Relaxed structures: Nb2O5

The crystal structure of Nb2O5 was changed from Pmmn to I4/mmm or P2/m. The composition was held, and the atoms and the lattice relaxed within each structure's symmetry.

Nb2O5 (Pmmn), relaxed in optB88-vdW (CP2K):
{"group": "Pmmn", "origin": 2, "cell": {"a": 3.842, "b": 13.048, "c": 4.014}, "sites": [["Nb", "4e", 0.25, 0.104, 0.9256], ["O", "2a", 0.25, 0.25, 0.9843], ["O", "4e", 0.25, 0.1012, 0.4789], ["O", "4e", 0.25, 0.565, 0.0079]]}

Nb2O5 (I4/mmm), unstable to distortion according to a learned potential, relaxed in PBEsol (VASP):
{"group": "I4/mmm", "cell": {"a": 5.226, "c": 9.607}, "sites": [["Nb", "4e", 0, 0, 0.1961], ["O", "2a", 0, 0, 0], ["O", "8f", 0.25, 0.25, 0.25]]}

Nb2O5 (P2/m), unstable to distortion according to a learned potential, relaxed in PBEsol (VASP):
{"group": "P2/m", "cell": {"a": 3.831, "b": 3.846, "c": 6.746, "beta": 105.11}, "sites": [["Nb", "2m", 0.3546, 0, 0.2087], ["O", "1g", 0.5, 0, 0.5], ["O", "2m", 0.1919, 0, 0.8694], ["O", "2n", 0.3246, 0.5, 0.2003]]}

Nb2O5 (P2/m), unstable to distortion according to a learned potential, relaxed in optB88-vdW (CP2K):
{"group": "P2/m", "cell": {"a": 3.863, "b": 3.88, "c": 6.836, "beta": 104.6}, "sites": [["Nb", "2m", 0.3553, 0, 0.2104], ["O", "1g", 0.5, 0, 0.5], ["O", "2m", 0.1939, 0, 0.8696], ["O", "2n", 0.3203, 0.5, 0.2016]]}
